Relaxed structures: Li3SrNb4O12

One point defect at a time was put into Li3SrNb4O12: Li vacancy; Sr-on-Li antisite; O vacancy. The perfect cell has 40 atoms. Its lattice was held, and the atoms relaxed.

Li3SrNb4O12 (Im-3), relaxed in r2SCAN:
{"group": "Im-3", "cell": {"a": 7.648}, "sites": [["Li", "6b", 0, 0, 0.5], ["Nb", "8c", 0.25, 0.25, 0.25], ["O", "24g", 0, 0.1896, 0.2958], ["Sr", "2a", 0, 0, 0]]}

Li3SrNb4O12 (Im-3), relaxed in PBEsol:
{"group": "Im-3", "cell": {"a": 7.624}, "sites": [["Li", "6b", 0, 0, 0.5], ["Nb", "8c", 0.25, 0.25, 0.25], ["O", "24g", 0, 0.1892, 0.2958], ["Sr", "2a", 0, 0, 0]]}

Li3SrNb4O12 (Im-3), relaxed in r2SCAN+rVV10:
{"group": "Im-3", "cell": {"a": 7.624}, "sites": [["Li", "6b", 0, 0, 0.5], ["Nb", "8c", 0.25, 0.25, 0.25], ["O", "24g", 0, 0.1883, 0.2967], ["Sr", "2a", 0, 0, 0]]}

A neutral Li vacancy in Li3SrNb4O12 (Im-3), 40-atom cell, relaxed in r2SCAN:
{"group": "P222", "cell": {"a": 7.648, "b": 7.648, "c": 7.648}, "sites": [["Li", "1a", 0, 0, 0], ["Li", "1c", 0, 0.5, 0], ["Li", "1d", 0, 0, 0.5], ["Li", "1e", 0.5, 0.5, 0], ["Li", "1h", 0.5, 0.5, 0.5], ["Nb", "4u", 0.2485, 0.2526, 0.7535], ["Nb", "4u", 0.2528, 0.2464, 0.2563], ["O", "4u", 0.0006, 0.3098, 0.2044], ["O", "4u", 0.187, 0.2059, 0.5007], ["O", "4u", 0.2053, 0.0002, 0.8103], ["O", "4u", 0.2931, 0.4999, 0.3123], ["O", "4u", 0.3053, 0.2973, 0.0004], ["O", "4u", 0.4997, 0.2007, 0.7158], ["Sr", "1b", 0.5, 0, 0], ["Sr", "1g", 0, 0.5, 0.5]]}

A neutral Li vacancy in Li3SrNb4O12 (Im-3), 40-atom cell, relaxed in PBEsol:
{"group": "P222", "cell": {"a": 7.624, "b": 7.624, "c": 7.624}, "sites": [["Li", "1a", 0, 0, 0], ["Li", "1c", 0, 0.5, 0], ["Li", "1d", 0, 0, 0.5], ["Li", "1e", 0.5, 0.5, 0], ["Li", "1h", 0.5, 0.5, 0.5], ["Nb", "4u", 0.2503, 0.2502, 0.7496], ["Nb", "4u", 0.2509, 0.2489, 0.2523], ["O", "4u", 0.0001, 0.3108, 0.2044], ["O", "4u", 0.1866, 0.206, 0.5002], ["O", "4u", 0.205, 0.0001, 0.8109], ["O", "4u", 0.2934, 0.4999, 0.313], ["O", "4u", 0.3057, 0.2973, 0.0001], ["O", "4u", 0.4999, 0.1999, 0.7157], ["Sr", "1b", 0.5, 0, 0], ["Sr", "1g", 0, 0.5, 0.5]]}

A neutral Li vacancy in Li3SrNb4O12 (Im-3), 40-atom cell, relaxed in r2SCAN+rVV10:
{"group": "P222", "cell": {"a": 7.624, "b": 7.624, "c": 7.624}, "sites": [["Li", "1a", 0, 0, 0], ["Li", "1c", 0, 0.5, 0], ["Li", "1d", 0, 0, 0.5], ["Li", "1e", 0.5, 0.5, 0], ["Li", "1h", 0.5, 0.5, 0.5], ["Nb", "4u", 0.2481, 0.2526, 0.7539], ["Nb", "4u", 0.2533, 0.2462, 0.2568], ["O", "4u", 0.0008, 0.3112, 0.2034], ["O", "4u", 0.1857, 0.205, 0.5009], ["O", "4u", 0.2039, 0.0002, 0.8116], ["O", "4u", 0.2944, 0.4999, 0.3134], ["O", "4u", 0.3069, 0.2981, 0.0006], ["O", "4u", 0.4995, 0.1986, 0.7142], ["Sr", "1b", 0.5, 0, 0], ["Sr", "1g", 0, 0.5, 0.5]]}

A neutral Sr-on-Li antisite in Li3SrNb4O12 (Im-3), 40-atom cell, relaxed in r2SCAN:
{"group": "Pmmm", "cell": {"a": 7.648, "b": 7.648, "c": 7.648}, "sites": [["Li", "1b", 0.5, 0, 0], ["Li", "1d", 0.5, 0, 0.5], ["Li", "1e", 0, 0.5, 0], ["Li", "1f", 0.5, 0.5, 0], ["Li", "1g", 0, 0.5, 0.5], ["Nb", "8A", 0.2533, 0.2547, 0.2457], ["O", "4u", 0, 0.2066, 0.2723], ["O", "4v", 0.5, 0.3131, 0.2059], ["O", "4w", 0.2915, 0, 0.1891], ["O", "4x", 0.2082, 0.5, 0.3162], ["O", "4y", 0.1993, 0.3074, 0], ["O", "4z", 0.2993, 0.1983, 0.5], ["Sr", "1a", 0, 0, 0], ["Sr", "1c", 0, 0, 0.5], ["Sr", "1h", 0.5, 0.5, 0.5]]}

A neutral Sr-on-Li antisite in Li3SrNb4O12 (Im-3), 40-atom cell, relaxed in PBEsol:
{"group": "Pmmm", "cell": {"a": 7.624, "b": 7.624, "c": 7.624}, "sites": [["Li", "1b", 0.5, 0, 0], ["Li", "1d", 0.5, 0, 0.5], ["Li", "1e", 0, 0.5, 0], ["Li", "1f", 0.5, 0.5, 0], ["Li", "1g", 0, 0.5, 0.5], ["Nb", "8A", 0.2532, 0.2545, 0.2459], ["O", "4u", 0, 0.2059, 0.272], ["O", "4v", 0.5, 0.3135, 0.2066], ["O", "4w", 0.2917, 0, 0.1884], ["O", "4x", 0.2081, 0.5, 0.3169], ["O", "4y", 0.1993, 0.3077, 0], ["O", "4z", 0.2991, 0.1976, 0.5], ["Sr", "1a", 0, 0, 0], ["Sr", "1c", 0, 0, 0.5], ["Sr", "1h", 0.5, 0.5, 0.5]]}

A neutral Sr-on-Li antisite in Li3SrNb4O12 (Im-3), 40-atom cell, relaxed in r2SCAN+rVV10:
{"group": "Pmmm", "cell": {"a": 7.624, "b": 7.624, "c": 7.624}, "sites": [["Li", "1b", 0.5, 0, 0], ["Li", "1d", 0.5, 0, 0.5], ["Li", "1e", 0, 0.5, 0], ["Li", "1f", 0.5, 0.5, 0], ["Li", "1g", 0, 0.5, 0.5], ["Nb", "8A", 0.2534, 0.2548, 0.2456], ["O", "4u", 0, 0.206, 0.2724], ["O", "4v", 0.5, 0.3146, 0.2047], ["O", "4w", 0.2926, 0, 0.188], ["O", "4x", 0.2073, 0.5, 0.3176], ["O", "4y", 0.198, 0.3086, 0], ["O", "4z", 0.3005, 0.1974, 0.5], ["Sr", "1a", 0, 0, 0], ["Sr", "1c", 0, 0, 0.5], ["Sr", "1h", 0.5, 0.5, 0.5]]}

A neutral O vacancy in Li3SrNb4O12 (Im-3), 40-atom cell, relaxed in r2SCAN:
39
Lattice="0 7.648 0 7.648 0 0 0 0 -7.648" pbc="T T T"
O 0.038 2.28 -6.205
O 7.629 5.38 -6.199
O 2.383 3.816 -6.088
O 5.274 3.804 -6.114
Nb 1.903 1.912 -5.764
Nb 5.738 1.97 -5.702
Nb 1.887 5.724 -5.731
Nb 5.729 5.779 -5.73
O 6.195 0.008 -5.433
O 1.455 7.641 -5.387
O 3.879 1.553 -5.321
O 3.809 6.079 -5.277
Li 0.019 0.104 -3.824
O 1.637 2.326 -3.824
O 6.256 2.32 -3.824
Sr 3.799 3.844 -3.824
Li 0.038 3.852 -3.824
O 1.548 5.242 -3.824
O 6.068 5.275 -3.824
Li 3.755 7.639 -3.824
O 3.809 6.079 -2.371
O 3.879 1.553 -2.328
O 1.455 7.641 -2.261
O 6.195 0.008 -2.215
Nb 1.903 1.912 -1.884
Nb 5.738 1.97 -1.947
Nb 1.887 5.724 -1.917
Nb 5.729 5.779 -1.918
O 2.383 3.816 -1.56
O 5.274 3.804 -1.534
O 0.038 2.28 -1.443
O 7.629 5.38 -1.449
Sr 7.644 0.002 0
O 2.318 1.386 0
Li 7.582 3.826 0
Li 3.777 3.943 0
O 2.246 6.154 0
O 5.345 6.222 0
Li 3.704 7.492 0

A neutral O vacancy in Li3SrNb4O12 (Im-3), 40-atom cell, relaxed in PBEsol:
39
Lattice="0 7.6239 0 7.6239 0 0 0 0 -7.6239" pbc="T T T"
O 0.029 2.27 -6.186
O 7.604 5.367 -6.184
O 2.374 3.804 -6.07
O 5.257 3.798 -6.091
Nb 1.904 1.9 -5.742
Nb 5.733 1.957 -5.674
Nb 1.884 5.702 -5.715
Nb 5.707 5.751 -5.719
O 6.174 0.019 -5.421
O 1.447 7.616 -5.369
O 3.863 1.554 -5.301
O 3.794 6.059 -5.256
Li 0.029 0.043 -3.812
O 1.63 2.327 -3.812
O 6.214 2.342 -3.812
Li 0.044 3.846 -3.812
Sr 3.787 3.831 -3.812
O 1.54 5.227 -3.812
O 6.051 5.278 -3.812
Li 3.746 7.612 -3.812
O 3.794 6.059 -2.367
O 3.863 1.554 -2.323
O 1.447 7.616 -2.255
O 6.174 0.019 -2.203
Nb 1.904 1.9 -1.882
Nb 5.733 1.957 -1.95
Nb 1.884 5.702 -1.909
Nb 5.707 5.751 -1.905
O 2.374 3.804 -1.554
O 5.257 3.798 -1.533
O 0.029 2.27 -1.438
O 7.604 5.367 -1.44
O 2.317 1.381 0
Li 7.554 3.809 0
Li 3.765 3.904 0
O 2.237 6.142 0
O 5.325 6.224 0
Li 3.695 7.48 0
Sr 0.008 7.617 0

A neutral O vacancy in Li3SrNb4O12 (Im-3), 40-atom cell, relaxed in r2SCAN+rVV10:
39
Lattice="0 7.624 0 7.624 0 0 0 0 -7.624" pbc="T T T"
O 0.034 2.28 -6.194
O 7.606 5.355 -6.19
O 2.384 3.804 -6.076
O 5.246 3.793 -6.102
Nb 1.898 1.905 -5.745
Nb 5.721 1.962 -5.692
Nb 1.882 5.706 -5.713
Nb 5.711 5.758 -5.712
O 6.185 0.007 -5.41
O 1.441 7.617 -5.362
O 3.863 1.54 -5.296
O 3.797 6.066 -5.249
Li 0.009 0.103 -3.812
O 1.622 2.331 -3.812
O 6.233 2.316 -3.812
Li 0.036 3.829 -3.812
Sr 3.791 3.827 -3.812
O 1.536 5.217 -3.812
O 6.058 5.247 -3.812
Li 3.75 7.619 -3.812
O 3.797 6.066 -2.375
O 3.863 1.54 -2.328
O 1.441 7.617 -2.262
O 6.185 0.007 -2.214
Nb 1.898 1.905 -1.879
Nb 5.721 1.962 -1.932
Nb 1.882 5.706 -1.911
Nb 5.711 5.758 -1.912
O 2.384 3.804 -1.548
O 5.246 3.793 -1.522
O 0.034 2.28 -1.431
O 7.606 5.355 -1.434
Sr 7.621 0 0
O 2.314 1.374 0
Li 7.564 3.814 0
Li 3.768 3.933 0
O 2.247 6.145 0
O 5.321 6.211 0
Li 3.703 7.484 0
